Relaxed structures: Co2AlSi2

Films of Co2AlSi2 with (0001) faces were cut to different thicknesses. Each has the bulk's composition, and bare surfaces. Indices refer to the conventional cell of the ordered crystal (P-3m1). The in-plane lattice was held at the bulk's, and all atoms relaxed.

The (0001) surface of Co2AlSi2 (P-3m1), 4.6 Å film, relaxed in PBE (VASP):
5
Lattice="3.9297 0 0 -1.9649 3.4032 0 0 0 16.2206" pbc="T T F"
Si 1.965 1.134 6.595
Co 0 2.269 7.298
Al 0 0 8.11
Co 1.965 1.134 8.923
Si 0 2.269 9.626

The (0001) surface of Co2AlSi2 (P-3m1), 9.3 Å film, relaxed in PBE (VASP):
10
Lattice="3.9297 0 0 -1.9649 3.4032 0 0 0 20.8483" pbc="T T F"
Si 1.965 1.134 6.581
Co 0 2.269 7.322
Al 0 0 8.024
Co 1.965 1.134 8.896
Si 0 2.269 9.683
Si 1.965 1.134 11.166
Co 0 2.269 11.952
Al 0 0 12.825
Co 1.965 1.134 13.526
Si 0 2.269 14.268

The (0001) surface of Co2AlSi2 (P-3m1), 13.9 Å film, relaxed in PBE (VASP):
15
Lattice="3.9297 0 0 -1.9649 3.4032 0 0 0 25.4759" pbc="T T F"
Si 1.965 1.134 6.561
Co 0 2.269 7.311
Al 0 0 8.018
Co 1.965 1.134 8.884
Si 0 2.269 9.693
Si 1.965 1.134 11.131
Co 0 2.269 11.987
Al 0 0 12.738
Co 1.965 1.134 13.489
Si 0 2.269 14.345
Si 1.965 1.134 15.783
Co 0 2.269 16.592
Al 0 0 17.458
Co 1.965 1.134 18.165
Si 0 2.269 18.914

The (0001) surface of Co2AlSi2 (P-3m1), 18.5 Å film, relaxed in PBE (VASP):
20
Lattice="3.9297 0 0 -1.9649 3.4032 0 0 0 30.1035" pbc="T T F"
Si 1.965 1.134 6.569
Co 0 2.269 7.318
Al 0 0 8.021
Co 1.965 1.134 8.888
Si 0 2.269 9.695
Si 1.965 1.134 11.136
Co 0 2.269 11.986
Al 0 0 12.736
Co 1.965 1.134 13.489
Si 0 2.269 14.349
Si 1.965 1.134 15.754
Co 0 2.269 16.615
Al 0 0 17.367
Co 1.965 1.134 18.118
Si 0 2.269 18.968
Si 1.965 1.134 20.409
Co 0 2.269 21.215
Al 0 0 22.083
Co 1.965 1.134 22.786
Si 0 2.269 23.534
